Relaxed structures: TiSi4C5

In TiSi4C5, every Ti atom was replaced by V, Nb or Ta. Each began in the structure of TiSi4C5, and the atoms and the lattice relaxed within its symmetry.

TiSi4C5 (P3m1), relaxed in vdW-DF-cx (VASP):
{"group": "P3m1", "cell": {"a": 3.12, "c": 12.953}, "sites": [["C", "1a", 0, 0, 0.3617], ["C", "1b", "1/3", "2/3", 0.5547], ["C", "1b", "1/3", "2/3", 0.9446], ["C", "1c", "2/3", "1/3", 0.1382], ["C", "1c", "2/3", "1/3", 0.7496], ["Si", "1b", "1/3", "2/3", 0.407], ["Si", "1b", "1/3", "2/3", 0.7975], ["Si", "1c", "2/3", "1/3", 0.6024], ["Si", "1c", "2/3", "1/3", 0.9928], ["Ti", "1a", 0, 0, 0.2016]]}

VSi4C5 (P3m1), spin-polarized, relaxed in r2SCAN (our DFT code):
{"group": "P3m1", "cell": {"a": 3.086, "c": 12.856}, "sites": [["C", "1a", 0, 0, 0.3589], ["C", "1b", "1/3", "2/3", 0.5536], ["C", "1b", "1/3", "2/3", 0.9459], ["C", "1c", "2/3", "1/3", 0.1413], ["C", "1c", "2/3", "1/3", 0.7497], ["Si", "1b", "1/3", "2/3", 0.4051], ["Si", "1b", "1/3", "2/3", 0.7978], ["Si", "1c", "2/3", "1/3", 0.6016], ["Si", "1c", "2/3", "1/3", 0.9941], ["V", "1a", 0, 0, 0.202]]}

VSi4C5 (P3m1), spin-polarized, relaxed in vdW-DF-cx (VASP):
{"group": "P3m1", "cell": {"a": 3.09, "c": 12.859}, "sites": [["C", "1a", 0, 0, 0.3579], ["C", "1b", "1/3", "2/3", 0.5529], ["C", "1b", "1/3", "2/3", 0.9464], ["C", "1c", "2/3", "1/3", 0.1427], ["C", "1c", "2/3", "1/3", 0.7497], ["Si", "1b", "1/3", "2/3", 0.404], ["Si", "1b", "1/3", "2/3", 0.7981], ["Si", "1c", "2/3", "1/3", 0.6012], ["Si", "1c", "2/3", "1/3", 0.995], ["V", "1a", 0, 0, 0.2021]]}

NbSi4C5 (P3m1), relaxed in vdW-DF-cx (VASP):
{"group": "P3m1", "cell": {"a": 3.128, "c": 13.164}, "sites": [["C", "1a", 0, 0, 0.3678], ["C", "1b", "1/3", "2/3", 0.5579], ["C", "1b", "1/3", "2/3", 0.9412], ["C", "1c", "2/3", "1/3", 0.1312], ["C", "1c", "2/3", "1/3", 0.7496], ["Nb", "1a", 0, 0, 0.2034], ["Si", "1b", "1/3", "2/3", 0.4118], ["Si", "1b", "1/3", "2/3", 0.7958], ["Si", "1c", "2/3", "1/3", 0.604], ["Si", "1c", "2/3", "1/3", 0.9872]]}

TaSi4C5 (P3m1), relaxed in vdW-DF-cx (VASP):
{"group": "P3m1", "cell": {"a": 3.132, "c": 13.147}, "sites": [["C", "1a", 0, 0, 0.3674], ["C", "1b", "1/3", "2/3", 0.5579], ["C", "1b", "1/3", "2/3", 0.9416], ["C", "1c", "2/3", "1/3", 0.1316], ["C", "1c", "2/3", "1/3", 0.7498], ["Si", "1b", "1/3", "2/3", 0.4116], ["Si", "1b", "1/3", "2/3", 0.7957], ["Si", "1c", "2/3", "1/3", 0.6038], ["Si", "1c", "2/3", "1/3", 0.9874], ["Ta", "1a", 0, 0, 0.2032]]}
